Relaxed structures: Mg2SbN3

In Mg2SbN3, every Sb atom was replaced by As or Ta. Each began in the structure of Mg2SbN3, and the atoms and the lattice relaxed within its symmetry.

Mg2SbN3 (Cmc21), relaxed in LDA (GPAW):
{"group": "Cmc2_1", "cell": {"a": 10.163, "b": 5.835, "c": 5.287}, "sites": [["Mg", "8b", 0.1703, 0.1622, 0.0011], ["N", "4a", 0, 0.3467, 0.1239], ["N", "8b", 0.1605, 0.1747, 0.6108], ["Sb", "4a", 0, 0.3243, 0.506]]}

Mg2AsN3 (Cmc21), relaxed in LDA (GPAW):
{"group": "Cmc2_1", "cell": {"a": 9.868, "b": 5.708, "c": 5.004}, "sites": [["As", "4a", 0, 0.3329, 0.4926], ["Mg", "8b", 0.1665, 0.1626, 0.9918], ["N", "4a", 0, 0.3652, 0.8617], ["N", "8b", 0.1506, 0.1872, 0.4042]]}

Mg2TaN3 (Cmc21), relaxed in LDA (GPAW):
{"group": "Cmc2_1", "cell": {"a": 10.057, "b": 5.919, "c": 5.113}, "sites": [["Mg", "8b", 0.1698, 0.1611, 0.9909], ["N", "4a", 0, 0.3493, 0.8761], ["N", "8b", 0.156, 0.1751, 0.3975], ["Ta", "4a", 0, 0.3322, 0.4935]]}

Mg2AsN3 (Cmc21), held on the lattice of Mg2SbN3, relaxed in r2SCAN (VASP):
{"group": "Cmc2_1", "cell": {"a": 10.254, "b": 5.893, "c": 5.357}, "sites": [["As", "4a", 0, 0.3354, 0.511], ["Mg", "8b", 0.166, 0.1626, 0.9994], ["N", "4a", 0, 0.368, 0.1504], ["N", "8b", 0.1477, 0.1911, 0.5967]]}

Mg2AsN3 (Cmc21), held on the lattice of Mg2SbN3, relaxed in PBEsol (VASP):
{"group": "Cmc2_1", "cell": {"a": 10.282, "b": 5.908, "c": 5.358}, "sites": [["As", "4a", 0, 0.3353, 0.5108], ["Mg", "8b", 0.1659, 0.1626, 0.9999], ["N", "4a", 0, 0.3672, 0.1494], ["N", "8b", 0.1482, 0.1907, 0.5968]]}

Mg2AsN3 (Cmc21), held on the lattice of Mg2SbN3, relaxed in LDA (GPAW):
{"group": "Cmc2_1", "cell": {"a": 10.164, "b": 5.835, "c": 5.287}, "sites": [["As", "4a", 0, 0.3349, 0.5101], ["Mg", "8b", 0.1662, 0.1625, 0.0003], ["N", "4a", 0, 0.3665, 0.1483], ["N", "8b", 0.1487, 0.1902, 0.5973]]}
